Relaxed structures: MnFe3

In MnFe3, every Fe atom was replaced by Co, Zn or Pt. Each began in the structure of MnFe3, and the atoms and the lattice relaxed within its symmetry.

MnFe3 (Pm-3m), spin-polarized, relaxed in PBEsol (VASP) (doubtful):
{"group": "Pm-3m", "cell": {"a": 3.416}, "sites": [["Fe", "3c", 0, 0.5, 0.5], ["Mn", "1a", 0, 0, 0]]}

MnFe3 (Pm-3m), spin-polarized, relaxed in LDA (our DFT code) (doubtful):
{"group": "Pm-3m", "cell": {"a": 3.404}, "sites": [["Fe", "3c", 0, 0.5, 0.5], ["Mn", "1a", 0, 0, 0]]}

MnFe3 (Pm-3m), spin-polarized, relaxed in OFR2 (VASP):
{"group": "Pm-3m", "cell": {"a": 3.652}, "sites": [["Fe", "3c", 0, 0.5, 0.5], ["Mn", "1a", 0, 0, 0]]}

MnCo3 (Pm-3m), spin-polarized, relaxed in OFR2 (VASP) (doubtful):
{"group": "Pm-3m", "cell": {"a": 3.494}, "sites": [["Co", "3c", 0, 0.5, 0.5], ["Mn", "1a", 0, 0, 0]]}

MnCo3 (Pm-3m), spin-polarized, relaxed in HSE06 (our DFT code):
{"group": "Pm-3m", "cell": {"a": 3.676}, "sites": [["Co", "3c", 0, 0.5, 0.5], ["Mn", "1a", 0, 0, 0]]}

MnZn3 (Pm-3m), spin-polarized, not the ground state, relaxed in r2SCAN (our DFT code):
{"group": "Pm-3m", "cell": {"a": 3.81}, "sites": [["Mn", "1a", 0, 0, 0], ["Zn", "3c", 0, 0.5, 0.5]]}

MnZn3 (Pm-3m), spin-polarized, not the ground state, relaxed in r2SCAN+rVV10 (our DFT code):
{"group": "Pm-3m", "cell": {"a": 3.79}, "sites": [["Mn", "1a", 0, 0, 0], ["Zn", "3c", 0, 0.5, 0.5]]}

MnZn3 (Pm-3m), spin-polarized, not the ground state, relaxed in OFR2 (VASP):
{"group": "Pm-3m", "cell": {"a": 3.755}, "sites": [["Mn", "1a", 0, 0, 0], ["Zn", "3c", 0, 0.5, 0.5]]}

MnZn3 (Pm-3m), spin-polarized, not the ground state, relaxed in HSE06 (our DFT code):
{"group": "Pm-3m", "cell": {"a": 3.914}, "sites": [["Mn", "1a", 0, 0, 0], ["Zn", "3c", 0, 0.5, 0.5]]}

MnPt3 (Pm-3m), held on the lattice of MnFe3, spin-polarized, relaxed in r2SCAN (our DFT code):
{"group": "Pm-3m", "cell": {"a": 3.713}, "sites": [["Mn", "1a", 0, 0, 0], ["Pt", "3c", 0, 0.5, 0.5]]}

MnPt3 (Pm-3m), held on the lattice of MnFe3, spin-polarized, relaxed in PBEsol (VASP):
{"group": "Pm-3m", "cell": {"a": 3.416}, "sites": [["Mn", "1a", 0, 0, 0], ["Pt", "3c", 0, 0.5, 0.5]]}

MnPt3 (Pm-3m), held on the lattice of MnFe3, spin-polarized, relaxed in LDA (our DFT code):
{"group": "Pm-3m", "cell": {"a": 3.404}, "sites": [["Mn", "1a", 0, 0, 0], ["Pt", "3c", 0, 0.5, 0.5]]}

MnPt3 (Pm-3m), held on the lattice of MnFe3, spin-polarized, relaxed in r2SCAN+rVV10 (our DFT code):
{"group": "Pm-3m", "cell": {"a": 3.699}, "sites": [["Mn", "1a", 0, 0, 0], ["Pt", "3c", 0, 0.5, 0.5]]}

MnPt3 (Pm-3m), held on the lattice of MnFe3, spin-polarized, relaxed in OFR2 (VASP):
{"group": "Pm-3m", "cell": {"a": 3.652}, "sites": [["Mn", "1a", 0, 0, 0], ["Pt", "3c", 0, 0.5, 0.5]]}

MnPt3 (Pm-3m), held on the lattice of MnFe3, spin-polarized, relaxed in HSE06 (our DFT code):
{"group": "Pm-3m", "cell": {"a": 3.785}, "sites": [["Mn", "1a", 0, 0, 0], ["Pt", "3c", 0, 0.5, 0.5]]}
